Relaxed structures: MgAg2

Films of MgAg2 with (001) faces were cut to different thicknesses. Each has the bulk's composition, and bare surfaces. Indices refer to the conventional cell of the ordered crystal (Immm). On the tetragonal axes of the simpler crystal in which Mg and Ag aren't told apart, (001) is of the type {100}. The in-plane lattice was held at the bulk's, and all atoms relaxed.

MgAg2 (Immm), relaxed in LDA (VASP):
{"group": "Immm", "cell": {"a": 3.041, "b": 3.756, "c": 8.716}, "sites": [["Ag", "4i", 0, 0, 0.1661], ["Mg", "2c", 0, 0, 0.5]]}

The (001) surface of MgAg2 (Immm), 4.4 Å film, relaxed in LDA (VASP):
3
Lattice="3.0441 0 0 0 3.7492 0 0 0 15.9241" pbc="T T F"
Ag 1.522 1.875 6.546
Mg 0 0 7.962
Ag 1.522 1.875 9.379

The (001) surface of MgAg2 (Immm), 8.8 Å film, relaxed in LDA (VASP):
6
Lattice="3.0441 0 0 0 3.7492 0 0 0 20.3454" pbc="T T F"
Ag 1.522 1.875 6.636
Mg 0 0 7.97
Ag 1.522 1.875 9.487
Ag 0 0 10.859
Mg 1.522 1.875 12.375
Ag 0 0 13.709

The (001) surface of MgAg2 (Immm), 13.3 Å film, relaxed in LDA (VASP):
9
Lattice="3.0441 0 0 0 3.7492 0 0 0 24.7666" pbc="T T F"
Ag 1.522 1.875 6.666
Mg 0 0 8.004
Ag 1.522 1.875 9.501
Ag 0 0 10.927
Mg 1.522 1.875 12.383
Ag 0 0 13.84
Ag 1.522 1.875 15.265
Mg 0 0 16.763
Ag 1.522 1.875 18.101

The (001) surface of MgAg2 (Immm), 17.7 Å film, relaxed in LDA (VASP):
12
Lattice="3.0441 0 0 0 3.7492 0 0 0 29.1878" pbc="T T F"
Ag 1.522 1.875 6.692
Mg 0 0 8.035
Ag 1.522 1.875 9.534
Ag 0 0 10.954
Mg 1.522 1.875 12.418
Ag 0 0 13.856
Ag 1.522 1.875 15.331
Mg 0 0 16.769
Ag 1.522 1.875 18.234
Ag 0 0 19.654
Mg 1.522 1.875 21.153
Ag 0 0 22.496
